Relaxed structures: HfN

In HfN, a fraction x of the N atoms was replaced by C. Every composition used one cell of 8 atoms with 4 of these sites, and the atoms and the lattice relaxed.

Hf4CN3 (Pm-3m), relaxed in PBE (GPAW):
{"group": "Pm-3m", "cell": {"a": 4.576}, "sites": [["C", "1a", 0, 0, 0], ["Hf", "1b", 0.5, 0.5, 0.5], ["Hf", "3d", 0, 0, 0.5], ["N", "3c", 0, 0.5, 0.5]]}

Hf2CN (P4/mmm), relaxed in PBE (GPAW):
{"group": "P4/mmm", "cell": {"a": 3.257, "c": 4.599}, "sites": [["C", "1a", 0, 0, 0], ["Hf", "1b", 0, 0, 0.5], ["Hf", "1c", 0.5, 0.5, 0], ["N", "1d", 0.5, 0.5, 0.5]]}

Hf4C3N (Pm-3m), relaxed in PBE (GPAW):
{"group": "Pm-3m", "cell": {"a": 4.631}, "sites": [["C", "3d", 0, 0, 0.5], ["Hf", "1a", 0, 0, 0], ["Hf", "3c", 0, 0.5, 0.5], ["N", "1b", 0.5, 0.5, 0.5]]}
